Computed properties of Ta5Nb3 (Im-3m)

This crystal was derived from U (Im-3m) by replacing U by W, then replacing 62.5% of the W by Ta in an ordered pattern, then replacing W by Nb.

Our DFT code relaxed the cell in r2SCAN, with our DFT code's soft PAW datasets, plane waves to 500 eV, Gaussian smearing of 0.1 eV. A copy was also relaxed with the hybrid HSE06 (our DFT code), PBEsol (our DFT code) and the machine-learned potential PET-OMat-S.

Computing times, on virtual CPUs of a shared Intel Xeon server
Method | k-points | One run
r2SCAN (our DFT code) | 8×8×8 | 45 s on 1 CPU
r2SCAN (VASP) | 8×8×8 | not given
PBEsol (our DFT code) | 8×8×8 | 35 s on 1 CPU
r2SCAN-L (VASP) | 8×8×8 | not given
r2SCAN+D3(BJ)+SOC (our DFT code) | 8×8×8 | 2.3 min on 1 CPU
HSE06 (our DFT code) | 7×7×7 | 55 s on 8 CPUs
PET-OMat-S | n/a | under 1 s on 1 CPU
PBEsol+DMFT (w2dynamics) | 10×10×10 | not given
One run is the wall time to compute the 8-atom cell from scratch, at fixed geometry with those k-points, plus any analysis of its bands, orbitals and charges, which differs between methods. DMFT's k-points and times are for primitive cells, which can have fewer atoms, and one run covers its bands and all the iterations of its loop.

HSE06 tends to make a metal's bands too wide and its moments too large, so a GGA is often nearer to measurement. The density of states is a broadened average over interpolated bands, and can be 20% or more from the value at the Fermi level itself.

The crystal is cubic (Im-3m). Its primitive cell in POSCAR format:
Ta5Nb3
1.0
-3.3044 3.3044 3.3044
3.3044 -3.3044 3.3044
3.3044 3.3044 -3.3044
Ta Nb
5 3
Direct
0 0 0
0 0.5 0.5
0.5 0 0
0.5 0 0.5
0.5 0.5 0
0 0 0.5
0 0.5 0
0.5 0.5 0.5

Formation energy (eV/atom): r2SCAN gives 0.011, HSE06 gives −0.008, PBEsol gives 0.005, PET-OMat-S gives 0.005
Volume per atom (Å³): r2SCAN gives 18.04, HSE06 gives 18.01, PBEsol gives 17.60, PET-OMat-S gives 18.27
Bulk modulus (GPa): HSE06 gives 196, PBEsol gives 199, PET-OMat-S gives 179
Density of states at E_F (states/eV per atom): r2SCAN gives 1.40, HSE06 gives 1.11, PBEsol gives 1.42
Shear modulus (GPa): PBEsol gives 58, PET-OMat-S gives 24
Debye temperature from elasticity (K): PBEsol gives 262, PET-OMat-S gives 171
Highest phonon at Γ (cm⁻¹): r2SCAN gives 196, HSE06 gives 203, PBEsol gives 196, PET-OMat-S gives 187

It has no band gap in r2SCAN, and the states at the Fermi level are mainly Ta d and Nb d. It has none in HSE06 either. Dynamical mean-field theory (PBEsol+DMFT in w2dynamics; U = 3 eV and J = 0.48 eV on Nb d) describes the paramagnet at 600 K. Such results depend on U and J. The paramagnet is a Fermi liquid. It has a mass enhancement of 1.0 and no large unscreened d moment.

At 0 K, r2SCAN finds no imaginary vibration at the zone centre.